Relaxed structures: Ti2NbVSi8

Shear strain was applied to Ti2NbVSi8 between [010] and [100]. The strain is the decrease of the right angle between them, in hundredths of a radian. Indices refer to the conventional cell of the ordered crystal (C222). Only the atoms relaxed in the strained cells.

Ti2NbVSi8 (C222), +2.25% shear strain between [010] and [100], relaxed in PBEsol (VASP):
{"group": "P2", "cell": {"a": 5.815, "b": 4.72, "c": 5.947, "beta": 92.29}, "sites": [["Nb", "1a", 0, 0.5015, 0], ["Si", "2e", 0.1635, 0.755, 0.6547], ["Si", "2e", 0.1667, 0.002, 0.1674], ["Si", "2e", 0.341, 0.502, 0.3405], ["Si", "2e", 0.3455, 0.241, 0.8357], ["Ti", "1b", 0, 0.252, 0.5], ["Ti", "1c", 0.5, 0.7449, 0], ["V", "1d", 0.5, 0.0018, 0.5]]}

Ti2NbVSi8 (C222), +4.5% shear strain between [010] and [100], relaxed in PBEsol (VASP):
{"group": "P2", "cell": {"a": 5.749, "b": 4.72, "c": 6.013, "beta": 92.29}, "sites": [["Nb", "1a", 0, 0.5029, 0], ["Si", "2e", 0.1632, 0.7531, 0.6549], ["Si", "2e", 0.1663, 0.0039, 0.1678], ["Si", "2e", 0.3412, 0.5039, 0.3403], ["Si", "2e", 0.3456, 0.239, 0.8353], ["Ti", "1b", 0, 0.2505, 0.5], ["Ti", "1c", 0.5, 0.7435, 0], ["V", "1d", 0.5, 0.0034, 0.5]]}

Ti2NbVSi8 (C222), +6.75% shear strain between [010] and [100], relaxed in PBEsol (VASP):
{"group": "P2", "cell": {"a": 5.683, "b": 4.72, "c": 6.079, "beta": 92.3}, "sites": [["Nb", "1a", 0, 0.5041, 0], ["Si", "2e", 0.1629, 0.7512, 0.6551], ["Si", "2e", 0.166, 0.0058, 0.1683], ["Si", "2e", 0.3415, 0.5059, 0.3401], ["Si", "2e", 0.3456, 0.2371, 0.8348], ["Ti", "1b", 0, 0.2489, 0.5], ["Ti", "1c", 0.5, 0.7422, 0], ["V", "1d", 0.5, 0.005, 0.5]]}
